Relaxed structures: HfGe2SiO8

A uniaxial stress strained HfGe2SiO8 along [010]. Positive strain is tensile. Indices refer to the conventional cell of the ordered crystal (Cmmm). The atoms and the rest of the lattice relaxed, so that the only stress is the imposed one.

HfGe2SiO8 (Cmmm), +1.2% uniaxial strain along [010], relaxed in PBEsol (VASP):
{"group": "Cmmm", "cell": {"a": 6.231, "b": 6.47, "c": 5.862}, "sites": [["Ge", "4k", 0, 0, 0.2383], ["Hf", "2c", 0, 0.5, 0.5], ["O", "4i", 0, 0.2026, 0], ["O", "4j", 0, 0.1813, 0.5], ["O", "8o", 0.194, 0.5, 0.2212], ["Si", "2b", 0, 0.5, 0]]}

HfGe2SiO8 (Cmmm), +2.4% uniaxial strain along [010], relaxed in PBEsol (VASP):
{"group": "Cmmm", "cell": {"a": 6.239, "b": 6.547, "c": 5.845}, "sites": [["Ge", "4k", 0, 0, 0.2383], ["Hf", "2c", 0, 0.5, 0.5], ["O", "4i", 0, 0.2013, 0], ["O", "4j", 0, 0.1813, 0.5], ["O", "8o", 0.1936, 0.5, 0.2208], ["Si", "2b", 0, 0.5, 0]]}

HfGe2SiO8 (Cmmm), +3.6% uniaxial strain along [010], relaxed in PBEsol (VASP):
{"group": "Cmmm", "cell": {"a": 6.247, "b": 6.624, "c": 5.83}, "sites": [["Ge", "4k", 0, 0, 0.2383], ["Hf", "2c", 0, 0.5, 0.5], ["O", "4i", 0, 0.1997, 0], ["O", "4j", 0, 0.1811, 0.5], ["O", "8o", 0.1931, 0.5, 0.2205], ["Si", "2b", 0, 0.5, 0]]}

HfGe2SiO8 (Cmmm), +3.6% uniaxial strain along [010], other dimensions held, relaxed in PBEsol (VASP):
{"group": "Cmmm", "cell": {"a": 6.224, "b": 6.624, "c": 5.88}, "sites": [["Ge", "4k", 0, 0, 0.2379], ["Hf", "2c", 0, 0.5, 0.5], ["O", "4i", 0, 0.1999, 0], ["O", "4j", 0, 0.1811, 0.5], ["O", "8o", 0.1928, 0.5, 0.2205], ["Si", "2b", 0, 0.5, 0]]}
